Crystal record: BaCaYTaO6 (F-43m)

BaCaYTaO6 was built from BaCaYSbO6 (F-43m) by replacing Sb by Nb, then replacing Nb by Ta.

We optimised the atoms and lattice with plane-wave PBE in VASP, keeping the symmetry. We then ran G0W0@PBE (VASP) on the result. For comparison we relaxed it with the machine-learned potential MACE-MPA-0.

Computing times, on virtual CPUs of a shared server
Method | k-points | One run
PBE (VASP) | 5×5×5 | not given
r2SCAN (GPAW) | 5×5×5 | 6.9 min on 2 CPUs
PBE0@PBE (GPAW) | 3×3×3 | 1.8 min on 4 CPUs
G0W0@PBE (VASP) | 2×2×2 | not given
MACE-MPA-0 | n/a | under 1 s on 1 CPU
One run is the wall time to compute the 10-atom cell from scratch, at fixed geometry with those k-points, plus any analysis of its bands, orbitals and charges, which differs between methods.

A machine-learned potential finds that this structure, once disturbed, distorts and gains at least 72 meV per atom. The G0W0@PBE gap is rough, as its k-mesh is coarse.

The crystal is cubic (F-43m). Its primitive cell in fractional coordinates:
a, b, c = 5.964, 5.964, 5.964 Å; α, β, γ = 60°, 60°, 60°
O 0.763 0.237 0.237
O 0.237 0.763 0.763
O 0.237 0.763 0.237
O 0.763 0.237 0.763
O 0.237 0.237 0.763
O 0.763 0.763 0.237
Ca 0.25 0.25 0.25
Y 0.5 0.5 0.5
Ta 0 0 0
Ba 0.75 0.75 0.75

Y has 6 O at 2.22 Å; Ta has 6 O at 2.00 Å.

Property | Method and value
Band gap (eV) | PBE gives 3.37, G0W0@PBE gives 4.92
Formation energy (eV/atom) | PBE gives −3.087, MACE-MPA-0 gives −3.220
Volume per atom (Å³) | PBE gives 15.00, MACE-MPA-0 gives 15.09
Harmonic-mean electron mass (m_e) | PBE gives 0.598
Mean electronic permittivity | PBE gives 4.55
Highest TO phonon at Γ (cm⁻¹) | PBE gives 826, MACE-MPA-0 gives 824

In PBE the gap is direct; the valence edge is mainly O p; the conduction edge is mainly Ta d and Y d.

At 0 K, PBE finds it unstable, with imaginary vibration at the zone centre (down to 189i cm⁻¹).